Relaxed structures: Ga2AsSb

One point defect at a time was put into Ga2AsSb: Ga vacancy (next to 3 As and 1 Sb); As-on-Sb antisite; Ga interstitial. The perfect cell has 28 atoms. Its lattice was held, and the atoms relaxed.

A neutral Ga vacancy (next to 3 As and 1 Sb) in Ga2AsSb (R3m), 28-atom cell, relaxed in PBE (VASP):
{"group": "R3", "cell": {"a": 11.207, "c": 20.757}, "sites": [["As", "3a", 0, 0, 0.7318], ["As", "9b", 0.0449, 0.8169, 0.3925], ["As", "9b", 0.1396, 0.4314, 0.7326], ["Ga", "3a", 0, 0, 0.8506], ["Ga", "9b", 0.0403, 0.8002, 0.0313], ["Ga", "9b", 0.0471, 0.8079, 0.5117], ["Ga", "9b", 0.1461, 0.4256, 0.3646], ["Ga", "9b", 0.1493, 0.4392, 0.8533], ["Sb", "3a", 0, 0, 0.2508], ["Sb", "9b", 0.0489, 0.8093, 0.8999], ["Sb", "9b", 0.1439, 0.4315, 0.2326]]}
